Relaxed structures: RuSn4

Films of RuSn4 were cut with (010) or (110) faces. Each has the bulk's composition, and bare surfaces. The in-plane lattice was held at the bulk's, and all atoms relaxed.

RuSn4 (Ccce), relaxed in r2SCAN:
{"group": "Ccce", "origin": 2, "cell": {"a": 6.287, "b": 12.114, "c": 6.29}, "sites": [["Ru", "4a", 0, 0.25, 0.25], ["Sn", "16i", 0.2278, 0.1202, 0.5231]]}

The (010) surface of RuSn4 (Ccce), 11.8 Å film, relaxed in r2SCAN:
20
Lattice="6.2899 0 0 0 6.2864 0 0 0 21.9213" pbc="T T F"
Sn 4.221 1.081 6.682
Sn 1.076 2.062 6.682
Sn 5.214 4.224 6.682
Sn 2.069 5.206 6.682
Ru 0 0 8.016
Ru 3.145 3.143 8.016
Sn 2.053 1.107 9.512
Sn 5.198 2.037 9.512
Sn 1.092 4.25 9.512
Sn 4.237 5.18 9.512
Sn 5.198 1.107 12.409
Sn 2.053 2.037 12.409
Sn 4.237 4.25 12.409
Sn 1.092 5.18 12.409
Ru 3.145 0 13.905
Ru 0 3.143 13.905
Sn 1.076 1.081 15.24
Sn 4.221 2.062 15.24
Sn 2.069 4.224 15.24
Sn 5.214 5.206 15.24

The (010) surface of RuSn4 (Ccce), 11.8 Å film, relaxed in PBEsol:
20
Lattice="6.2425 0 0 0 6.18 0 0 0 21.9213" pbc="T T F"
Sn 4.188 1.054 6.671
Sn 1.067 2.036 6.671
Sn 5.176 4.144 6.671
Sn 2.054 5.126 6.671
Ru 0 0 8.035
Ru 3.121 3.09 8.035
Sn 2.034 1.076 9.526
Sn 5.155 2.014 9.526
Sn 1.087 4.166 9.526
Sn 4.209 5.104 9.526
Sn 5.155 1.076 12.395
Sn 2.034 2.014 12.395
Sn 4.209 4.166 12.395
Sn 1.087 5.104 12.395
Ru 3.121 0 13.886
Ru 0 3.09 13.886
Sn 1.067 1.054 15.25
Sn 4.188 2.036 15.25
Sn 2.054 4.144 15.25
Sn 5.176 5.126 15.25

The (110) surface of RuSn4 (Ccce), 11.0 Å film, relaxed in r2SCAN:
20
Lattice="6.2899 0 0 0 6.8241 0 0 0 23.3153" pbc="T T F"
Sn 1.543 0.967 6.731
Sn 4.958 1.086 7.27
Ru 3.113 2.959 7.67
Sn 4.827 4.986 7.932
Sn 1.676 5.19 8.231
Sn 1.184 2.251 9.404
Sn 4.395 2.531 9.919
Ru 6.246 4.484 10.296
Sn 4.483 6.487 10.656
Sn 1.46 6.633 11
Sn 1.685 3.805 12.315
Sn 4.952 3.95 12.659
Ru 3.189 5.954 13.019
Sn 5.039 1.083 13.397
Sn 1.961 1.363 13.911
Sn 1.469 5.248 15.084
Sn 4.608 5.452 15.383
Ru 0.032 0.654 15.645
Sn 4.477 2.528 16.045
Sn 1.602 2.646 16.584

The (110) surface of RuSn4 (Ccce), 11.0 Å film, relaxed in PBEsol:
20
Lattice="6.2425 0 0 0 6.6607 0 0 0 23.3153" pbc="T T F"
Sn 1.509 0.872 6.69
Sn 4.842 1.029 7.399
Ru 2.985 2.845 7.698
Sn 4.855 4.716 7.892
Sn 1.765 5.146 8.455
Sn 1.002 2.113 9.346
Sn 4.145 2.527 10.077
Ru 6.155 4.362 10.294
Sn 4.19 6.224 10.525
Sn 1.185 6.558 11.257
Sn 1.936 3.629 12.058
Sn 5.174 3.964 12.791
Ru 3.209 5.826 13.022
Sn 5.218 1 13.238
Sn 2.119 1.414 13.969
Sn 1.356 5.041 14.86
Sn 4.509 5.472 15.424
Ru 0.136 0.682 15.617
Sn 4.522 2.498 15.916
Sn 1.613 2.655 16.625
